Relaxed structures: Hf3TaN4

One point defect at a time was put into Hf3TaN4: Ta vacancy; C interstitial. The perfect cell has 32 atoms. Its lattice was held, and the atoms relaxed.

Hf3TaN4 (Pmm2), relaxed in r2SCAN+D3(BJ):
{"group": "Pmm2", "cell": {"a": 3.08, "b": 5.451, "c": 5.345}, "sites": [["Hf", "1a", 0, 0, 0.6672], ["Hf", "1c", 0.5, 0, 0.166], ["Hf", "1d", 0.5, 0.5, 0.8342], ["N", "2g", 0, 0.2527, 0.0045], ["N", "2h", 0.5, 0.2543, 0.4955], ["Ta", "1b", 0, 0.5, 0.3327]]}

A neutral Ta vacancy in Hf3TaN4 (Pmm2), 32-atom cell, relaxed in r2SCAN:
{"group": "Fmm2", "cell": {"a": 10.931, "b": 12.358, "c": 10.725}, "sites": [["Hf", "8b", 0.25, 0.25, 0.0889], ["Hf", "8c", 0, 0.1202, 0.6679], ["Hf", "8c", 0, 0.1282, 0.1649], ["Hf", "8d", 0.242, 0, 0.0771], ["Hf", "16e", 0.2444, 0.1211, 0.8334], ["N", "8d", 0.1221, 0, 0.2487], ["N", "8d", 0.1299, 0, 0.7402], ["N", "16e", 0.1227, 0.2486, 0.7562], ["N", "16e", 0.1232, 0.1252, 0.4969], ["N", "16e", 0.1261, 0.1344, 0.0013], ["Ta", "4a", 0, 0, 0.415], ["Ta", "8c", 0, 0.2496, 0.9212]]}

A neutral Ta vacancy in Hf3TaN4 (Pmm2), 32-atom cell, relaxed in PBEsol:
{"group": "Fmm2", "cell": {"a": 10.853, "b": 12.303, "c": 10.673}, "sites": [["Hf", "8b", 0.25, 0.25, 0.0879], ["Hf", "8c", 0, 0.1204, 0.6686], ["Hf", "8c", 0, 0.1274, 0.1646], ["Hf", "8d", 0.2421, 0, 0.0779], ["Hf", "16e", 0.2445, 0.122, 0.8336], ["N", "8d", 0.1223, 0, 0.2498], ["N", "8d", 0.1297, 0, 0.741], ["N", "16e", 0.1227, 0.2492, 0.7554], ["N", "16e", 0.1229, 0.1249, 0.497], ["N", "16e", 0.1256, 0.1332, 0.001], ["Ta", "4a", 0, 0, 0.4152], ["Ta", "8c", 0, 0.2488, 0.9203]]}

A neutral Ta vacancy in Hf3TaN4 (Pmm2), 32-atom cell, relaxed in r2SCAN+D3(BJ):
{"group": "Fmm2", "cell": {"a": 10.901, "b": 12.32, "c": 10.689}, "sites": [["Hf", "8b", 0.25, 0.25, 0.0888], ["Hf", "8c", 0, 0.1203, 0.6681], ["Hf", "8c", 0, 0.128, 0.1648], ["Hf", "8d", 0.2421, 0, 0.0771], ["Hf", "16e", 0.2445, 0.1211, 0.8333], ["N", "8d", 0.1221, 0, 0.2488], ["N", "8d", 0.1297, 0, 0.7405], ["N", "16e", 0.1227, 0.2487, 0.7561], ["N", "16e", 0.1232, 0.1252, 0.497], ["N", "16e", 0.126, 0.134, 0.0011], ["Ta", "4a", 0, 0, 0.415], ["Ta", "8c", 0, 0.2494, 0.9211]]}

A neutral C interstitial in Hf3TaN4 (Pmm2), 32-atom cell, relaxed in r2SCAN:
33
Lattice="0 5.4655 5.3623 0 -5.4655 5.3623 6.1792 0 -5.3623" pbc="T T T"
Hf 6.138 0.057 -3.639
Ta 5.91 2.767 -1.901
Hf 4.603 0.071 -0.951
Hf 1.498 0.093 -0.92
N 6.134 -4.025 -0.087
N 6.146 -1.326 -0.092
N 3.041 1.441 -0.087
N 6.15 1.457 -0.101
N 3.225 -1.238 0.006
N 5.95 4.227 0.006
Hf 4.595 -2.69 0.804
Hf 4.58 2.776 0.804
Hf 3.037 0.057 1.724
Hf 6.141 0.056 1.708
N 4.513 -4.058 2.612
N 1.498 -3.986 2.623
N 1.498 -1.341 2.625
N 4.539 -1.33 2.632
N 1.498 1.402 2.613
N 4.662 1.408 2.612
N 4.636 4.135 2.632
Ta 0.001 -2.68 3.505
Ta 2.995 -2.68 3.505
Ta 3.265 2.767 3.461
N 1.498 3.473 3.984
Hf 1.498 0.067 4.393
Hf 4.572 0.071 4.411
N 3.029 -1.326 5.27
N 3.025 1.457 5.261
Hf 1.498 2.861 6.102
Hf 1.498 -2.673 6.199
Hf 3.035 0.056 7.07
C 1.498 -1.345 8.075

A neutral C interstitial in Hf3TaN4 (Pmm2), 32-atom cell, relaxed in PBEsol:
33
Lattice="0 5.4265 5.3367 0 -5.4265 5.3367 6.1516 0 -5.3367" pbc="T T T"
Hf 6.106 0.061 -3.622
Ta 5.887 2.743 -1.884
Ta 6.15 -2.66 -1.85
Hf 4.582 0.07 -0.951
Hf 1.491 0.103 -0.917
N 6.106 -3.992 -0.088
N 6.119 -1.318 -0.095
N 3.028 1.434 -0.088
N 6.119 1.443 -0.099
N 3.201 -1.234 0.001
N 5.933 4.193 0.001
Hf 4.574 -2.67 0.806
Hf 4.56 2.757 0.806
Hf 3.028 0.061 1.714
Hf 6.112 0.051 1.699
N 1.491 -3.96 2.606
N 4.488 -4.027 2.598
N 1.491 -1.329 2.608
N 4.516 -1.322 2.617
N 1.491 1.407 2.607
N 4.646 1.399 2.598
N 4.619 4.104 2.617
Ta 2.984 -2.66 3.487
Ta 3.247 2.743 3.453
N 1.491 3.456 3.976
Hf 1.491 0.065 4.371
Hf 4.552 0.07 4.386
N 3.016 -1.318 5.242
N 3.016 1.443 5.237
Hf 1.491 2.836 6.073
Hf 1.491 -2.655 6.17
Hf 3.022 0.051 7.036
C 1.491 -1.343 8.039

A neutral C interstitial in Hf3TaN4 (Pmm2), 32-atom cell, relaxed in r2SCAN+D3(BJ):
33
Lattice="0 5.4506 5.3445 0 -5.4506 5.3445 6.1598 0 -5.3445" pbc="T T T"
Hf 6.118 0.059 -3.627
Ta 5.893 2.758 -1.894
Hf 1.493 0.094 -0.917
Hf 4.589 0.071 -0.949
N 6.114 -4.014 -0.087
N 6.127 -1.323 -0.092
N 3.032 1.437 -0.087
N 6.131 1.453 -0.1
N 3.214 -1.235 0.005
N 5.933 4.215 0.005
Hf 4.58 -2.683 0.802
Hf 4.566 2.768 0.802
Hf 3.028 0.059 1.718
Hf 6.121 0.054 1.701
N 1.493 -3.977 2.612
N 4.498 -4.047 2.603
N 1.493 -1.337 2.616
N 4.525 -1.326 2.622
N 1.493 1.402 2.606
N 4.649 1.403 2.603
N 4.622 4.125 2.622
Ta 0.001 -2.673 3.494
Ta 2.986 -2.673 3.494
Ta 3.254 2.758 3.451
N 1.493 3.465 3.974
Hf 1.493 0.067 4.378
Hf 4.557 0.071 4.396
N 3.016 1.453 5.245
N 3.02 -1.323 5.252
Hf 1.493 2.852 6.085
Hf 1.493 -2.666 6.178
Hf 3.025 0.054 7.045
C 1.493 -1.341 8.047
